Computed properties of Ni3HgAl2 (P4/mmm)

This crystal was built from Ni3ZnAl2 (P4/mmm) by replacing Zn by Hg.

VASP relaxed the cell in r2SCAN, with PBE PAW potentials (Al, Ni, Hg), a 450 eV cutoff, Gaussian smearing of 0.1 eV. That geometry also served for the hybrid HSE06 (VASP) and RPA@r2SCAN (VASP). A copy was also relaxed with the machine-learned potential PET-OMat-S.

Computing times, on virtual CPUs of a shared Intel Xeon server
Method | k-points | One run
r2SCAN (VASP) | 14×14×5 | not given
r2SCAN (GPAW) | 14×14×5 | 2.1 min on 8 CPUs
LAK (VASP) | 14×14×5 | not given
HSE06 (VASP) | 12×12×4 | not given
HSE12 (VASP) | 12×12×4 | not given
RPA@r2SCAN (VASP) | n/a | not given
PET-OMat-S | n/a | under 1 s on 1 CPU
One run is the wall time to compute the 6-atom cell from scratch, at fixed geometry with those k-points, plus any analysis of its bands, orbitals and charges, which differs between methods. HSE06 (VASP) takes its exact exchange from every second k-point along each axis. HSE12 (VASP) takes its exact exchange from every second k-point along each axis. The RPA's time for a cell covers about twenty starts of its program, on the primitive cell and several k-meshes, which count as one run.

The properties listed below are for a state with no moment on Ni. The RPA's numerical error is about 5 meV per atom in a crystal with a clear gap and 15 in one without, or at times three times that, so it doesn't resolve smaller differences. Its formation energies count from magnetic elements whose own energies can be 0.1 to 0.2 eV per atom off. HSE06 tends to make a metal's bands too wide and its moments too large, so a GGA is often nearer to measurement. The density of states is a broadened average over interpolated bands, and can be 20% or more from the value at the Fermi level itself.

Property | Method and value
Formation energy (eV/atom) | r2SCAN gives −0.392, RPA@r2SCAN gives −0.379, PET-OMat-S gives −0.376
Volume per atom (Å³) | r2SCAN gives 12.91, PET-OMat-S gives 13.25
Bulk modulus (GPa) | PET-OMat-S gives 138
Density of states at E_F (states/eV per atom) | r2SCAN gives 0.45, HSE06 gives 0.29

It has no band gap in r2SCAN, and the states at the Fermi level are mainly Ni d. It has none in HSE06 or HSE12 either.

At 0 K, PET-OMat-S finds no imaginary vibration in a supercell of 24 atoms.

The crystal is tetragonal (P4/mmm). Its primitive cell in fractional coordinates:
a, b, c = 2.898, 2.898, 9.222 Å; α, β, γ = 90°, 90°, 90°
Al 0.5 0.5 0.1539
Al 0.5 0.5 0.8461
Ni 0 0 0
Ni 0 0 0.2963
Ni 0 0 0.7037
Hg 0.5 0.5 0.5